Relaxed structures: Ce2NiGa10

One point defect at a time was put into Ce2NiGa10: Ga vacancy (site 1 of 4); Ce vacancy; C interstitial. The perfect cell has 26 atoms. Its lattice was held, and the atoms relaxed.

A neutral Ga vacancy (site 1 of 4) in Ce2NiGa10 (I4/mmm), 26-atom cell, spin-polarized, relaxed in PBEsol:
{"group": "C222", "cell": {"a": 6.027, "b": 25.773, "c": 6.027}, "sites": [["Ce", "8l", 0.2456, 0.3938, 0.7455], ["Ga", "2b", 0, 0.5, 0], ["Ga", "2c", 0, 0.5, 0.5], ["Ga", "2d", 0, 0, 0.5], ["Ga", "4g", 0, 0.1998, 0], ["Ga", "4g", 0, 0.2995, 0], ["Ga", "4h", 0, 0.1998, 0.5], ["Ga", "4h", 0, 0.2995, 0.5], ["Ga", "8l", 0.2095, 0.0481, 0.2094], ["Ga", "8l", 0.2486, 0.3582, 0.2505], ["Ni", "4k", 0.25, 0.25, 0.7487]]}

A neutral C interstitial in Ce2NiGa10 (I4/mmm), 26-atom cell, spin-polarized, relaxed in PBEsol:
27
Lattice="-4.2615 -4.2615 0 4.2615 -4.2615 0 -2.1308 2.1308 12.8866" pbc="T T T"
Ni -4.19 -4.265 0.036
Ni 0.086 -4.258 0.036
Ga 2.21 -4.262 1.247
Ga 0.079 -6.392 1.257
Ga 0.079 -2.131 1.264
Ga -2.052 -4.262 1.376
Ga -2.045 -6.421 2.672
Ga -2.059 -2.103 2.672
Ce -4.188 -4.276 3.662
Ce 0.084 -4.248 3.662
Ga -1.99 -6.39 5.016
Ga -2.113 -2.133 5.016
Ga 0.079 -2.131 6.273
Ga -2.052 -4.262 6.366
Ga -2.052 0 6.366
Ga -4.183 -2.131 6.461
Ga 0.078 -4.17 7.736
Ga 0.08 -0.091 7.736
Ce -2.057 -6.393 9.111
Ce -2.046 -2.13 9.111
C -4.183 -2.131 9.846
Ga 0.078 -4.289 10.14
Ga -4.182 -4.234 10.14
Ga -2.052 -4.262 11.609
Ga 0.079 -2.131 11.595
Ga -2.052 0 11.608
Ga -4.183 -2.131 11.824
